Computed properties of Mg2Hg2S3Te (Pmmm)

This crystal was built from Cd2Hg2S3Te (Pmm2; itself made from CdS by substitution) by replacing Cd by Mg.

r2SCAN: meta-GGA DFT (VASP), gave the structure
PBEsol: plane-wave DFT (VASP), relaxed for itself
SevenNet-l3i5: machine-learned potential, relaxed for itself

Computing times, on virtual CPUs of a shared Intel Xeon server
Method | k-points | One run
r2SCAN (VASP) | 9×6×5 | 6.5 min on 2 CPUs
PBEsol (VASP) | 9×6×5 | 2.4 min on 1 CPU
HSE06 (VASP) | 8×6×4 | 8.5 min on 16 CPUs
SevenNet-l3i5 | n/a | under 1 s on 1 CPU
One run is the wall time to compute the 8-atom cell from scratch, at fixed geometry with those k-points, plus any analysis of its bands, orbitals and charges, which differs between methods. HSE06 (VASP) takes its exact exchange from every second k-point along each axis.

A machine-learned potential finds that this structure, once disturbed, distorts and gains at least 158 meV per atom. The formation energy's elemental references include the S8 molecule. The density of states is a broadened average over interpolated bands, and can be 20% or more from the value at the Fermi level itself.

The crystal is orthorhombic (Pmmm). Its primitive cell in extended XYZ format, in Å:
8
Lattice="3.8761 0 0 0 5.7801 0 0 0 7.7907" pbc="T T T"
S 0 2.89 2.981
S 1.938 0 4.869
S 0 2.89 6.758
Mg 1.938 2.89 0.974
Mg 1.938 2.89 4.869
Te 1.938 0 0.974
Hg 0 0 3.076
Hg 0 0 6.662

At 0 K, SevenNet-l3i5 finds it unstable, with imaginary vibration at the zone centre (down to 100i cm⁻¹).

Formation energy (eV/atom): r2SCAN gives −0.686, PBEsol gives −0.613, SevenNet-l3i5 gives −0.553
Volume per atom (Å³): r2SCAN gives 21.82, PBEsol gives 21.23, SevenNet-l3i5 gives 22.42
Bulk modulus (GPa): SevenNet-l3i5 gives 62
Density of states at E_F (states/eV per atom): r2SCAN gives 0.15, PBEsol gives 0.20

It has no band gap in r2SCAN. It has none in HSE06 either.